Relaxed structures: KV2Br6

In KV2Br6, the spins of the V atoms were started parallel, alternating in sign from one plane of V to the next, or absent. Indices refer to the conventional cell of the ordered crystal (P-31m). The atoms, the lattice and the sizes of the moments relaxed in each state.

KV2Br6 (P-31m), spins ferromagnetic, relaxed in r2SCAN (VASP):
{"group": "P-31m", "cell": {"a": 6.734, "c": 7.204}, "sites": [["Br", "6k", 0, 0.3717, 0.2953], ["K", "1a", 0, 0, 0], ["V", "2d", "1/3", "2/3", 0.5]]}

KV2Br6 (P-31m), spins ferromagnetic, relaxed in PBEsol (GPAW):
{"group": "P-31m", "cell": {"a": 6.566, "c": 7.351}, "sites": [["Br", "6k", 0, 0.3635, 0.3023], ["K", "1a", 0, 0, 0], ["V", "2d", "1/3", "2/3", 0.5]]}

KV2Br6 (P-31m), spins ferromagnetic, relaxed in vdW-DF-cx (SIESTA):
{"group": "P-31m", "cell": {"a": 6.649, "c": 7.123}, "sites": [["Br", "6k", 0, 0.3688, 0.2929], ["K", "1a", 0, 0, 0], ["V", "2d", "1/3", "2/3", 0.5]]}

KV2Br6 (P-31m), spins alternating (0001) planes, relaxed in r2SCAN (VASP):
{"group": "P-31m", "cell": {"a": 6.733, "c": 7.214}, "sites": [["Br", "6k", 0, 0.3716, 0.7044], ["K", "1a", 0, 0, 0], ["V", "2d", "1/3", "2/3", 0.5]]}

KV2Br6 (P-31m), spins alternating (0001) planes, relaxed in PBEsol (GPAW):
{"group": "P-31m", "cell": {"a": 6.563, "c": 7.365}, "sites": [["Br", "6k", 0, 0.3632, 0.3027], ["K", "1a", 0, 0, 0], ["V", "2d", "1/3", "2/3", 0.5]]}

KV2Br6 (started in P-31m), spins alternating (11-20) planes, relaxed in r2SCAN (VASP):
{"group": "C2/m", "cell": {"a": 6.663, "b": 11.61, "c": 7.336, "beta": 90.16}, "sites": [["Br", "4i", 0.1304, 0.5, 0.7021], ["Br", "8j", 0.1818, 0.1819, 0.701], ["K", "2a", 0, 0, 0], ["V", "4h", 0, 0.3341, 0.5]]}

KV2Br6 (started in P-31m), spins alternating (11-20) planes, relaxed in PBEsol (GPAW):
{"group": "C2/m", "cell": {"a": 6.515, "b": 11.411, "c": 7.378, "beta": 90.12}, "sites": [["Br", "4i", 0.1375, 0.5, 0.3057], ["Br", "8j", 0.1805, 0.1818, 0.3011], ["K", "2a", 0, 0, 0], ["V", "4h", 0, 0.3341, 0.5]]}

KV2Br6 (P-31m), no spin, relaxed in r2SCAN (VASP):
{"group": "P-31m", "cell": {"a": 6.269, "c": 7.933}, "sites": [["Br", "6k", 0, 0.3402, 0.3128], ["K", "1a", 0, 0, 0], ["V", "2d", "1/3", "2/3", 0.5]]}

KV2Br6 (P-31m), no spin, relaxed in PBEsol (GPAW):
{"group": "P-31m", "cell": {"a": 6.101, "c": 8.02}, "sites": [["Br", "6k", 0, 0.3358, 0.314], ["K", "1a", 0, 0, 0], ["V", "2d", "1/3", "2/3", 0.5]]}

KV2Br6 (P-31m), no spin, relaxed in vdW-DF-cx (SIESTA):
{"group": "P-31m", "cell": {"a": 6.198, "c": 7.865}, "sites": [["Br", "6k", 0, 0.3398, 0.3097], ["K", "1a", 0, 0, 0], ["V", "2d", "1/3", "2/3", 0.5]]}
